Relaxed structures: MgCdTe2

In MgCdTe2, a fraction x of the Cd atoms was replaced by Zn. Every composition used one cell of 8 atoms with 2 of these sites, and the atoms and the lattice relaxed.

MgCdTe2 (Pmn21), relaxed in OFR2 (VASP):
{"group": "Pmn2_1", "cell": {"a": 4.564, "b": 7.876, "c": 7.465}, "sites": [["Cd", "2a", 0, 0.4143, 0.5014], ["Mg", "2a", 0, 0.0815, 0], ["Te", "2a", 0, 0.0776, 0.6283], ["Te", "2a", 0, 0.4131, 0.1241]]}

MgCdTe2 (Pmn21), relaxed in r2SCAN+SOC (our DFT code):
{"group": "Pmn2_1", "cell": {"a": 4.609, "b": 7.956, "c": 7.534}, "sites": [["Cd", "2a", 0, 0.4145, 0.5012], ["Mg", "2a", 0, 0.0813, 0.0005], ["Te", "2a", 0, 0.0781, 0.6284], ["Te", "2a", 0, 0.413, 0.1238]]}

Mg2ZnCdTe4 (Pm), relaxed in r2SCAN (our DFT code):
{"group": "Pm", "cell": {"a": 7.42, "b": 4.511, "c": 7.845, "beta": 90.08}, "sites": [["Cd", "1b", 0.0027, 0.5, 0.4209], ["Mg", "1a", 0.9997, 0, 0.9143], ["Mg", "1b", 0.4985, 0.5, 0.0818], ["Te", "1a", 0.3763, 0, 0.9043], ["Te", "1a", 0.8567, 0, 0.587], ["Te", "1b", 0.3857, 0.5, 0.4265], ["Te", "1b", 0.8747, 0.5, 0.0816], ["Zn", "1a", 0.4978, 0, 0.5837]]}

Mg2ZnCdTe4 (Pm), relaxed in PBEsol (our DFT code):
{"group": "Pm", "cell": {"a": 7.36, "b": 4.478, "c": 7.804, "beta": 90.09}, "sites": [["Cd", "1b", 0.003, 0.5, 0.4219], ["Mg", "1a", 0.9995, 0, 0.9141], ["Mg", "1b", 0.4975, 0.5, 0.0823], ["Te", "1a", 0.3775, 0, 0.902], ["Te", "1a", 0.8565, 0, 0.5857], ["Te", "1b", 0.385, 0.5, 0.4275], ["Te", "1b", 0.8755, 0.5, 0.0841], ["Zn", "1a", 0.4978, 0, 0.5824]]}

Mg2ZnCdTe4 (Pm), relaxed in OFR2 (VASP):
{"group": "Pm", "cell": {"a": 7.352, "b": 4.463, "c": 7.773, "beta": 90.1}, "sites": [["Cd", "1b", 0.0035, 0.5, 0.4213], ["Mg", "1a", 0.9996, 0, 0.9146], ["Mg", "1b", 0.498, 0.5, 0.0817], ["Te", "1a", 0.3761, 0, 0.9034], ["Te", "1a", 0.8566, 0, 0.5873], ["Te", "1b", 0.3861, 0.5, 0.4263], ["Te", "1b", 0.8742, 0.5, 0.0823], ["Zn", "1a", 0.4982, 0, 0.5832]]}

Mg2ZnCdTe4 (Pm), relaxed in r2SCAN+SOC (our DFT code):
{"group": "Pm", "cell": {"a": 7.42, "b": 4.511, "c": 7.845, "beta": 90.08}, "sites": [["Cd", "1b", 0.0028, 0.5, 0.4209], ["Mg", "1a", 0.9997, 0, 0.9143], ["Mg", "1b", 0.4985, 0.5, 0.0818], ["Te", "1a", 0.3763, 0, 0.9044], ["Te", "1a", 0.8567, 0, 0.5869], ["Te", "1b", 0.3856, 0.5, 0.4265], ["Te", "1b", 0.8747, 0.5, 0.0815], ["Zn", "1a", 0.4979, 0, 0.5837]]}

MgZnTe2 (Pmn21), relaxed in OFR2 (VASP):
{"group": "Pmn2_1", "cell": {"a": 4.38, "b": 7.686, "c": 7.197}, "sites": [["Mg", "2a", 0, 0.0868, 0.0022], ["Te", "2a", 0, 0.0989, 0.6193], ["Te", "2a", 0, 0.4271, 0.1325], ["Zn", "2a", 0, 0.4222, 0.5]]}

MgZnTe2 (Pmn21), relaxed in r2SCAN+SOC (our DFT code):
{"group": "Pmn2_1", "cell": {"a": 4.424, "b": 7.759, "c": 7.26}, "sites": [["Mg", "2a", 0, 0.0863, 0.0017], ["Te", "2a", 0, 0.0985, 0.6189], ["Te", "2a", 0, 0.4265, 0.1326], ["Zn", "2a", 0, 0.4224, 0.5007]]}
